Relaxed structures: AgTaS3

In AgTaS3, every S atom was replaced by Se or Te. Each began in the structure of AgTaS3, and the atoms and the lattice relaxed within its symmetry.

AgTaTe3 (Cmcm), relaxed in PBEsol (VASP):
{"group": "Cmcm", "cell": {"a": 3.647, "b": 15.449, "c": 8.828}, "sites": [["Ag", "4a", 0, 0, 0], ["Ta", "4c", 0, 0.2637, 0.75], ["Te", "4c", 0, 0.0967, 0.25], ["Te", "8f", 0, 0.3338, 0.0648]]}

AgTaSe3 (Cmcm), held on the lattice of AgTaS3, relaxed in r2SCAN (VASP):
{"group": "Cmcm", "cell": {"a": 3.388, "b": 14.131, "c": 7.78}, "sites": [["Ag", "4a", 0, 0, 0], ["Se", "4c", 0, 0.1014, 0.25], ["Se", "8f", 0, 0.3354, 0.066], ["Ta", "4c", 0, 0.2604, 0.75]]}

AgTaSe3 (Cmcm), held on the lattice of AgTaS3, relaxed in PBEsol (VASP):
{"group": "Cmcm", "cell": {"a": 3.334, "b": 13.942, "c": 7.703}, "sites": [["Ag", "4a", 0, 0, 0], ["Se", "4c", 0, 0.1015, 0.25], ["Se", "8f", 0, 0.3377, 0.064], ["Ta", "4c", 0, 0.2596, 0.75]]}
